Relaxed structures: InCl

In InCl, one Cl atom in 12 was replaced by S or Te. All runs used one cell of 24 atoms, in which the atoms and the lattice relaxed.

InCl (Cmcm), relaxed in r2SCAN (VASP):
{"group": "Cmcm", "cell": {"a": 4.293, "b": 12.327, "c": 4.445}, "sites": [["Cl", "4c", 0, 0.1607, 0.75], ["In", "4c", 0, 0.3894, 0.75]]}

InCl (Cmcm), relaxed in PBEsol (GPAW):
{"group": "Cmcm", "cell": {"a": 4.228, "b": 11.824, "c": 4.351}, "sites": [["Cl", "4c", 0, 0.1548, 0.75], ["In", "4c", 0, 0.3933, 0.75]]}

S substituting for Cl in InCl (Cmcm), 1 in 12, relaxed in r2SCAN (VASP):
{"group": "Imm2", "cell": {"a": 8.495, "b": 13.089, "c": 12.022}, "sites": [["Cl", "2b", 0, 0.5, 0.2849], ["Cl", "4c", 0.2411, 0.5, 0.9649], ["Cl", "4d", 0, 0.1583, 0.2835], ["Cl", "4d", 0, 0.3229, 0.7865], ["Cl", "8e", 0.2421, 0.3334, 0.4666], ["In", "2a", 0, 0, 0.0056], ["In", "2b", 0, 0.5, 0.5211], ["In", "4c", 0.2436, 0, 0.2298], ["In", "4d", 0, 0.1671, 0.5106], ["In", "4d", 0, 0.3305, 0.0286], ["In", "8e", 0.229, 0.153, 0.7323], ["S", "2a", 0, 0, 0.7845]]}

S substituting for Cl in InCl (Cmcm), 1 in 12, relaxed in PBEsol (GPAW):
{"group": "Imm2", "cell": {"a": 8.336, "b": 12.884, "c": 11.692}, "sites": [["Cl", "2a", 0, 0, 0.9723], ["Cl", "4c", 0.2453, 0, 0.2777], ["Cl", "4d", 0, 0.1751, 0.4672], ["Cl", "4d", 0, 0.3383, 0.9716], ["Cl", "8e", 0.2459, 0.167, 0.779], ["In", "2a", 0, 0, 0.7283], ["In", "2b", 0, 0.5, 0.2449], ["In", "4c", 0.2446, 0.5, 0.0216], ["In", "4d", 0, 0.1695, 0.2185], ["In", "4d", 0, 0.3347, 0.7379], ["In", "8e", 0.231, 0.346, 0.5188], ["S", "2b", 0, 0.5, 0.4744]]}

S substituting for Cl in InCl (Cmcm), 1 in 12, relaxed in LDA (CP2K):
{"group": "Imm2", "cell": {"a": 8.254, "b": 12.691, "c": 11.584}, "sites": [["Cl", "2b", 0, 0.5, 0.2781], ["Cl", "4c", 0.2456, 0.5, 0.972], ["Cl", "4d", 0, 0.1628, 0.2779], ["Cl", "4d", 0, 0.3264, 0.7825], ["Cl", "8e", 0.246, 0.3328, 0.4714], ["In", "2a", 0, 0, 0.0059], ["In", "2b", 0, 0.5, 0.5227], ["In", "4c", 0.2442, 0, 0.2275], ["In", "4d", 0, 0.1653, 0.5133], ["In", "4d", 0, 0.3309, 0.031], ["In", "8e", 0.2326, 0.1549, 0.7309], ["S", "2a", 0, 0, 0.7759]]}

Te substituting for Cl in InCl (Cmcm), 1 in 12, relaxed in r2SCAN (VASP):
{"group": "Imm2", "cell": {"a": 8.566, "b": 13.305, "c": 12.134}, "sites": [["Cl", "2a", 0, 0, 0.9727], ["Cl", "4c", 0.2306, 0, 0.279], ["Cl", "4d", 0, 0.1765, 0.4617], ["Cl", "4d", 0, 0.3471, 0.9625], ["Cl", "8e", 0.2393, 0.167, 0.7861], ["In", "2a", 0, 0, 0.7351], ["In", "2b", 0, 0.5, 0.2352], ["In", "4c", 0.2492, 0.5, 0.0141], ["In", "4d", 0, 0.1681, 0.2269], ["In", "4d", 0, 0.3313, 0.7352], ["In", "8e", 0.2482, 0.3352, 0.5181], ["Te", "2b", 0, 0.5, 0.4816]]}

Te substituting for Cl in InCl (Cmcm), 1 in 12, relaxed in PBEsol (GPAW):
{"group": "Imm2", "cell": {"a": 8.368, "b": 13.075, "c": 11.793}, "sites": [["Cl", "2b", 0, 0.5, 0.275], ["Cl", "4c", 0.2379, 0.5, 0.9732], ["Cl", "4d", 0, 0.1557, 0.2823], ["Cl", "4d", 0, 0.3258, 0.7809], ["Cl", "8e", 0.2445, 0.3332, 0.47], ["In", "2a", 0, 0, 0.0159], ["In", "2b", 0, 0.5, 0.518], ["In", "4c", 0.248, 0, 0.2306], ["In", "4d", 0, 0.1633, 0.5189], ["In", "4d", 0, 0.331, 0.0234], ["In", "8e", 0.2487, 0.3335, 0.2319], ["Te", "2a", 0, 0, 0.7648]]}

Te substituting for Cl in InCl (Cmcm), 1 in 12, relaxed in LDA (CP2K):
{"group": "Imm2", "cell": {"a": 8.317, "b": 12.853, "c": 11.685}, "sites": [["Cl", "2b", 0, 0.5, 0.276], ["Cl", "4c", 0.2373, 0.5, 0.9726], ["Cl", "4d", 0, 0.1558, 0.2819], ["Cl", "4d", 0, 0.3269, 0.7794], ["Cl", "8e", 0.2439, 0.3329, 0.4711], ["In", "2a", 0, 0, 0.0173], ["In", "2b", 0, 0.5, 0.5189], ["In", "4c", 0.2486, 0, 0.2297], ["In", "4d", 0, 0.1637, 0.5194], ["In", "4d", 0, 0.3311, 0.0228], ["In", "8e", 0.2472, 0.3322, 0.2315], ["Te", "2a", 0, 0, 0.7657]]}
